Relaxed structures: CaLaRu2Sn2

In CaLaRu2Sn2, every Ca atom was replaced by Sc, Sr or Y. Each began in the structure of CaLaRu2Sn2, and the atoms and the lattice relaxed within its symmetry.

CaLaRu2Sn2 (P4mm), relaxed in LDA (VASP):
{"group": "P4mm", "cell": {"a": 4.505, "c": 6.834}, "sites": [["Ca", "1a", 0, 0, 0.9982], ["La", "1b", 0.5, 0.5, 0.4047], ["Ru", "2c", 0, 0.5, 0.7013], ["Sn", "1a", 0, 0, 0.4969], ["Sn", "1b", 0.5, 0.5, 0.9068]]}

CaLaRu2Sn2 (P4mm), relaxed in r2SCAN+SOC (our DFT code):
{"group": "P4mm", "cell": {"a": 4.591, "c": 6.977}, "sites": [["Ca", "1a", 0, 0, 0.9968], ["La", "1b", 0.5, 0.5, 0.4055], ["Ru", "2c", 0, 0.5, 0.7015], ["Sn", "1a", 0, 0, 0.5025], ["Sn", "1b", 0.5, 0.5, 0.9014]]}

ScLaRu2Sn2 (P4mm), relaxed in PBEsol (our DFT code):
{"group": "P4mm", "cell": {"a": 4.456, "c": 6.845}, "sites": [["La", "1b", 0.5, 0.5, 0.4017], ["Ru", "2c", 0, 0.5, 0.7156], ["Sc", "1a", 0, 0, 0.9549], ["Sn", "1a", 0, 0, 0.4923], ["Sn", "1b", 0.5, 0.5, 0.9291]]}

ScLaRu2Sn2 (P4mm), relaxed in LDA (VASP):
{"group": "P4mm", "cell": {"a": 4.423, "c": 6.786}, "sites": [["La", "1b", 0.5, 0.5, 0.4016], ["Ru", "2c", 0, 0.5, 0.7158], ["Sc", "1a", 0, 0, 0.9546], ["Sn", "1a", 0, 0, 0.4909], ["Sn", "1b", 0.5, 0.5, 0.9305]]}

ScLaRu2Sn2 (P4mm), relaxed in r2SCAN+SOC (our DFT code):
{"group": "P4mm", "cell": {"a": 4.504, "c": 6.917}, "sites": [["La", "1b", 0.5, 0.5, 0.4015], ["Ru", "2c", 0, 0.5, 0.717], ["Sc", "1a", 0, 0, 0.9513], ["Sn", "1a", 0, 0, 0.4966], ["Sn", "1b", 0.5, 0.5, 0.9258]]}

SrLaRu2Sn2 (P4mm), relaxed in PBEsol (our DFT code):
{"group": "P4mm", "cell": {"a": 4.571, "c": 7.156}, "sites": [["La", "1b", 0.5, 0.5, 0.4124], ["Ru", "2c", 0, 0.5, 0.6943], ["Sn", "1a", 0, 0, 0.504], ["Sn", "1b", 0.5, 0.5, 0.8918], ["Sr", "1a", 0, 0, 0.0124]]}

SrLaRu2Sn2 (P4mm), relaxed in LDA (VASP):
{"group": "P4mm", "cell": {"a": 4.535, "c": 7.069}, "sites": [["La", "1b", 0.5, 0.5, 0.411], ["Ru", "2c", 0, 0.5, 0.6947], ["Sn", "1a", 0, 0, 0.5024], ["Sn", "1b", 0.5, 0.5, 0.894], ["Sr", "1a", 0, 0, 0.0125]]}

SrLaRu2Sn2 (P4mm), relaxed in r2SCAN+SOC (our DFT code):
{"group": "P4mm", "cell": {"a": 4.625, "c": 7.231}, "sites": [["La", "1b", 0.5, 0.5, 0.4136], ["Ru", "2c", 0, 0.5, 0.6945], ["Sn", "1a", 0, 0, 0.5076], ["Sn", "1b", 0.5, 0.5, 0.8886], ["Sr", "1a", 0, 0, 0.0106]]}

YLaRu2Sn2 (P4mm), relaxed in PBEsol (our DFT code):
{"group": "P4mm", "cell": {"a": 4.508, "c": 6.889}, "sites": [["La", "1b", 0.5, 0.5, 0.402], ["Ru", "2c", 0, 0.5, 0.707], ["Sn", "1a", 0, 0, 0.4932], ["Sn", "1b", 0.5, 0.5, 0.9178], ["Y", "1a", 0, 0, 0.9823]]}

YLaRu2Sn2 (P4mm), relaxed in LDA (VASP):
{"group": "P4mm", "cell": {"a": 4.474, "c": 6.827}, "sites": [["La", "1b", 0.5, 0.5, 0.4018], ["Ru", "2c", 0, 0.5, 0.7071], ["Sn", "1a", 0, 0, 0.4917], ["Sn", "1b", 0.5, 0.5, 0.9193], ["Y", "1a", 0, 0, 0.9823]]}

YLaRu2Sn2 (P4mm), relaxed in r2SCAN+SOC (our DFT code):
{"group": "P4mm", "cell": {"a": 4.563, "c": 6.95}, "sites": [["La", "1b", 0.5, 0.5, 0.4029], ["Ru", "2c", 0, 0.5, 0.708], ["Sn", "1a", 0, 0, 0.4968], ["Sn", "1b", 0.5, 0.5, 0.915], ["Y", "1a", 0, 0, 0.9784]]}

YLaRu2Sn2 (P4mm), held on the lattice of CaLaRu2Sn2, relaxed in r2SCAN (our DFT code):
{"group": "P4mm", "cell": {"a": 4.592, "c": 6.978}, "sites": [["La", "1b", 0.5, 0.5, 0.4048], ["Ru", "2c", 0, 0.5, 0.7081], ["Sn", "1a", 0, 0, 0.4981], ["Sn", "1b", 0.5, 0.5, 0.9141], ["Y", "1a", 0, 0, 0.976]]}

YLaRu2Sn2 (P4mm), held on the lattice of CaLaRu2Sn2, relaxed in PBEsol (our DFT code):
{"group": "P4mm", "cell": {"a": 4.541, "c": 6.912}, "sites": [["La", "1b", 0.5, 0.5, 0.404], ["Ru", "2c", 0, 0.5, 0.7071], ["Sn", "1a", 0, 0, 0.4946], ["Sn", "1b", 0.5, 0.5, 0.9167], ["Y", "1a", 0, 0, 0.9796]]}

YLaRu2Sn2 (P4mm), held on the lattice of CaLaRu2Sn2, relaxed in LDA (VASP):
{"group": "P4mm", "cell": {"a": 4.505, "c": 6.834}, "sites": [["La", "1b", 0.5, 0.5, 0.4035], ["Ru", "2c", 0, 0.5, 0.7072], ["Sn", "1a", 0, 0, 0.4926], ["Sn", "1b", 0.5, 0.5, 0.9185], ["Y", "1a", 0, 0, 0.9802]]}

YLaRu2Sn2 (P4mm), held on the lattice of CaLaRu2Sn2, relaxed in r2SCAN+SOC (our DFT code):
{"group": "P4mm", "cell": {"a": 4.591, "c": 6.977}, "sites": [["La", "1b", 0.5, 0.5, 0.4046], ["Ru", "2c", 0, 0.5, 0.7081], ["Sn", "1a", 0, 0, 0.498], ["Sn", "1b", 0.5, 0.5, 0.9141], ["Y", "1a", 0, 0, 0.9762]]}
